Crystal record: NaAuCo2O3 (P212121)

The starting structure is that of Na2Mn2O3 (P212121), with Mn replaced by Co, and the Na on one of its sites replaced by Au.

Method
VASP relaxed the atoms and the lattice in PBE+U, with PBE PAW potentials (O, Na_pv, Co, Au), a 520 eV cutoff, Gaussian smearing of 0.05 eV, U = 3.32 eV on Co d and 4×4×2 k-points along the computed cell's own vectors. r2SCAN was run once at that geometry, with no U, from the same starting spins. The spins are collinear and spin–orbit coupling is left out, so no moment has an orbital part. An atom's moment is the part within a sphere round it, so the atoms' moments needn't add up to the cell's. In a test, such moments on V to Ni lay typically 0.2 to 0.4 μB from measured ordered moments. In a test, a search of spin orders like the one below ended with antiparallel spins for three in four known antiferromagnets, and with parallel ones for seven in eight ferromagnets.

Computing times, on virtual CPUs of a shared Intel Xeon server
Method | k-points | Work | Runs | Total CPU time
PBE+U (VASP) | 4×4×2 | 1 cell of 28 atoms, relaxed | 7 | 20 h
r2SCAN (VASP) | 4×4×2 | 1 cell of 28 atoms, fixed geometry | 1 | 4.4 h
A total includes any relaxation, mostly from another method's geometry, and further runs for band edges, spin states, other properties or references, whose cells and meshes can differ.

The atoms moved far, or the cell changed much in shape, as it relaxed. So its bonds may not be those of the starting structure. The PBE+U formation energy is against the pure elements, each relaxed by the same method but with no U on Co. It includes the fitted corrections of Wang et al. (2021) that the Materials Project uses: −0.687 eV for each O and −1.638 eV for each Co. In a test on known compounds, such values lay typically 0.05 eV per atom from measured enthalpies, and over 0.18 in one case of ten. It doesn't show whether the crystal is stable against other compounds.

Structure
The crystal is orthorhombic (P212121). Its 28-atom cell in JSON:
{"lattice_angstrom": [[6.0879, 0.0, 0.0], [0.0, 6.3916, 0.0], [0.0, 0.0, 10.1735]], "species": ["O", "O", "O", "O", "O", "O", "O", "O", "O", "O", "O", "O", "Na", "Na", "Na", "Na", "Co", "Co", "Co", "Co", "Co", "Co", "Co", "Co", "Au", "Au", "Au", "Au"], "fractional": [[0.9015, 0.6616, 0.8807], [0.4015, 0.8384, 0.1193], [0.5985, 0.3384, 0.3807], [0.0985, 0.1616, 0.6193], [0.5178, 0.447, 0.7035], [0.9822, 0.553, 0.2035], [0.0178, 0.053, 0.2965], [0.7662, 0.7614, 0.5486], [0.2338, 0.2614, 0.9514], [0.2662, 0.7386, 0.4514], [0.4822, 0.947, 0.7965], [0.7338, 0.2386, 0.0486], [0.9995, 0.483, 0.4622], [0.5005, 0.517, 0.9622], [0.0005, 0.983, 0.0378], [0.4995, 0.017, 0.5378], [0.5174, 0.5628, 0.5061], [0.4826, 0.0628, 0.9939], [0.9826, 0.4372, 0.0061], [0.0174, 0.9372, 0.4939], [0.205, 0.7673, 0.2633], [0.705, 0.7327, 0.7367], [0.295, 0.2327, 0.7633], [0.795, 0.2673, 0.2367], [0.3094, 0.2103, 0.3221], [0.1906, 0.7897, 0.8221], [0.8094, 0.2897, 0.6779], [0.6906, 0.7103, 0.1779]]}

Spin moments in μB, in the same order of atoms:
PBE+U: 0.00 0.00 0.00 0.00 0.04 0.04 −0.04 −0.05 0.05 0.05 −0.04 −0.05 0.00 0.00 0.00 0.00 2.63 −2.63 2.63 −2.63 2.62 −2.62 2.62 −2.62 0.00 0.00 0.00 0.00
r2SCAN: −0.01 0.01 −0.01 0.01 0.06 0.06 −0.06 −0.08 0.07 0.07 −0.06 −0.08 0.00 0.00 0.00 0.00 2.55 −2.55 2.55 −2.55 2.54 −2.54 2.54 −2.54 0.00 0.00 0.00 0.00

Results
Net spin moment of the 28-atom cell: PBE+U gives 0.00 μB, r2SCAN gives 0.00 μB
Formation energy: PBE+U gives −1.073 eV/atom
Volume: PBE+U gives 14.14 Å³ per atom

In PBE+U the state given has antiparallel spins that cancel, and a gap at the computed k-points. Its spins started with sizes of 4 μB on Co. The crystal was first relaxed from a start with parallel spins, and two other patterns of signs were then tried at that geometry. The lower lay 43 meV per atom of Co below the first state, so it was relaxed in its turn and is the one given. The first had parallel spins, with a net moment of 24.00 μB for this cell. An order that wasn't tried may lie lower. The relaxation kept the symmetry of the atoms and their starting spins. Any distortions of under 0.02 Å were then averaged out.